Relaxed structures: CrIrAl2

One point defect at a time was put into CrIrAl2: Al vacancy; Cr-on-Ir antisite; C interstitial. The perfect cell has 32 atoms. Its lattice was held, and the atoms relaxed.

CrIrAl2 (Fm-3m), spin-polarized, relaxed in r2SCAN:
{"group": "Fm-3m", "cell": {"a": 6.036}, "sites": [["Al", "8c", 0.25, 0.25, 0.25], ["Cr", "4a", 0, 0, 0], ["Ir", "4b", 0, 0, 0.5]]}

A neutral Al vacancy in CrIrAl2 (Fm-3m), 32-atom cell, spin-polarized, relaxed in r2SCAN:
{"group": "F-43m", "cell": {"a": 12.072}, "sites": [["Al", "4b", 0, 0, 0.5], ["Al", "4c", 0.25, 0.25, 0.25], ["Al", "4d", 0.25, 0.25, 0.75], ["Al", "24f", 0, 0, 0.2482], ["Al", "24g", 0.0013, 0.25, 0.25], ["Cr", "16e", 0.1187, 0.1187, 0.1187], ["Cr", "16e", 0.1245, 0.1245, 0.6245], ["Ir", "16e", 0.1247, 0.1247, 0.3753], ["Ir", "16e", 0.1276, 0.1276, 0.8724]]}

A neutral Al vacancy in CrIrAl2 (Fm-3m), 32-atom cell, spin-polarized, relaxed in PBEsol:
{"group": "F-43m", "cell": {"a": 11.977}, "sites": [["Al", "4b", 0, 0, 0.5], ["Al", "4c", 0.25, 0.25, 0.25], ["Al", "4d", 0.25, 0.25, 0.75], ["Al", "24f", 0, 0, 0.2482], ["Al", "24g", 0.0015, 0.25, 0.25], ["Cr", "16e", 0.1182, 0.1182, 0.1182], ["Cr", "16e", 0.1246, 0.1246, 0.6246], ["Ir", "16e", 0.1247, 0.1247, 0.3753], ["Ir", "16e", 0.127, 0.127, 0.873]]}

A neutral Cr-on-Ir antisite in CrIrAl2 (Fm-3m), 32-atom cell, spin-polarized, relaxed in r2SCAN:
{"group": "Fm-3m", "cell": {"a": 12.072}, "sites": [["Al", "32f", 0.123, 0.123, 0.377], ["Al", "32f", 0.1247, 0.1247, 0.1247], ["Cr", "4b", 0, 0, 0.5], ["Cr", "8c", 0.25, 0.25, 0.25], ["Cr", "24e", 0, 0, 0.2505], ["Ir", "4a", 0, 0, 0], ["Ir", "24d", 0, 0.25, 0.25]]}

A neutral Cr-on-Ir antisite in CrIrAl2 (Fm-3m), 32-atom cell, spin-polarized, relaxed in PBEsol:
{"group": "Fm-3m", "cell": {"a": 11.977}, "sites": [["Al", "32f", 0.123, 0.123, 0.377], ["Al", "32f", 0.1248, 0.1248, 0.1248], ["Cr", "4b", 0, 0, 0.5], ["Cr", "8c", 0.25, 0.25, 0.25], ["Cr", "24e", 0, 0, 0.2509], ["Ir", "4a", 0, 0, 0], ["Ir", "24d", 0, 0.25, 0.25]]}
